Computed properties of V3Mn (P4/mmm)

V3Mn was modelled from V3Cr (P4/mmm) by replacing Cr by Mn.

Method
Our DFT code relaxed the cell in r2SCAN, with our DFT code's soft PAW datasets, plane waves to 500 eV, Gaussian smearing of 0.1 eV. A copy was also relaxed with the hybrid HSE06 (our DFT code) and PBEsol (our DFT code).

Computing times, on virtual CPUs of a shared Intel Xeon server
Method | k-points | One run
r2SCAN (our DFT code) | 12×12×6 | 48 s on 1 CPU
r2SCAN (VASP) | 12×12×6 | not given
PBEsol (our DFT code) | 12×12×6 | 41 s on 1 CPU
mBEEF (VASP) | 12×12×6 | not given
r2SCAN (our DFT code, second run) | 12×12×6 | 29 s on 1 CPU
HSE06 (our DFT code) | 10×10×5 | 98 s on 2 CPUs
RPA@r2SCAN (VASP) | n/a | not given
One run is the wall time to compute the 4-atom cell from scratch, at fixed geometry with those k-points, plus any analysis of its bands, orbitals and charges, which differs between methods. The RPA's time for a cell covers about twenty starts of its program, on the primitive cell and several k-meshes, which count as one run.

The properties listed below are for a state with no moment on Mn. The formation energy's elemental references include antiferromagnetic fcc Mn. HSE06 tends to make a metal's bands too wide and its moments too large, so a GGA is often nearer to measurement. The density of states is a broadened average over interpolated bands, and can be 20% or more from the value at the Fermi level itself.

Properties
Property | r2SCAN | HSE06 | PBEsol
Formation energy (eV/atom) | −0.098 | 0.196 | −0.191
Volume per atom (Å³) | 12.39 | 12.22 | 12.12
Bulk modulus (GPa) | n/a | 234 | 228
Density of states at E_F (states/eV per atom) | 0.78 | 0.61 | 0.78
Shear modulus (GPa) | n/a | 90 | 91
Debye temperature from elasticity (K) | n/a | 517 | 518

It has no band gap in r2SCAN, and the states at the Fermi level are mainly V d. It has none in HSE06 either. The machine-learned potential PET-OMat-S disagrees on the shear modulus, giving 63 GPa.

Stability
At 0 K, r2SCAN finds no imaginary vibration at the zone centre. The RPA's numerical error is about 5 meV per atom in a crystal with a clear gap and 15 in one without, or at times three times that, so it doesn't resolve smaller differences. Its formation energies count from magnetic elements whose own energies can be 0.1 to 0.2 eV per atom off. In RPA@r2SCAN (VASP), at the r2SCAN geometry, this crystal's formation energy from the elements is −0.169 eV/atom.

Structure
The crystal is tetragonal (P4/mmm). Its primitive cell in fractional coordinates:
a, b, c = 2.891, 2.891, 5.932 Å; α, β, γ = 90°, 90°, 90°
V 0 0 0
V 0.5 0.5 0.2614
V 0.5 0.5 0.7386
Mn 0 0 0.5